Computed properties of ScNbGe2 (Pmn21)

This crystal was derived from ScNbSi2 (Pmn21; itself made from ZrSi by substitution) by replacing Si by Ge.

Method
PBE: plane-wave DFT (GPAW), gave the structure
PET-OMat-S: machine-learned potential, relaxed for itself

Computing times, on virtual CPUs of a shared server
Method | k-points | One run
PBE (GPAW) | 10×6×8 | 5 min on 4 CPUs
PET-OMat-S | n/a | under 1 s on 1 CPU
One run is the wall time to compute the 8-atom cell from scratch, at fixed geometry with those k-points, plus any analysis of its bands, orbitals and charges, which differs between methods.

The density of states is a broadened average over interpolated bands, and can be 20% or more from the value at the Fermi level itself. The orbitals' densities at the program's own Fermi level add up to more than the PBE density of states. Two such values in three are over 10% too low, and some by half.

Structure
data_ScNbGe2
_symmetry_space_group_name_H-M 'Pmn21'
_symmetry_Int_Tables_number 31
_cell_length_a 3.803
_cell_length_b 7.07
_cell_length_c 5.291
_cell_angle_alpha 90
_cell_angle_beta 90
_cell_angle_gamma 90
loop_
_atom_site_label
_atom_site_fract_x
_atom_site_fract_y
_atom_site_fract_z
Ge1 0 0.6984 0.6584
Ge2 0 0.2105 0.844
Sc1 0 0.0751 0.3687
Nb1 0 0.5664 0.1289

Properties
Property | PBE | PET-OMat-S
Formation energy (eV/atom) | −0.586 | −0.562
Volume per atom (Å³) | 17.78 | 17.96
Bulk modulus (GPa) | n/a | 116
Density of states at E_F (states/eV per atom) | 0.26 | n/a

It has no band gap in PBE, and the states at the Fermi level are mainly Nb d and Sc d.

Stability
At 0 K, PET-OMat-S finds it unstable, with imaginary vibration in a supercell of 32 atoms (down to 38i cm⁻¹).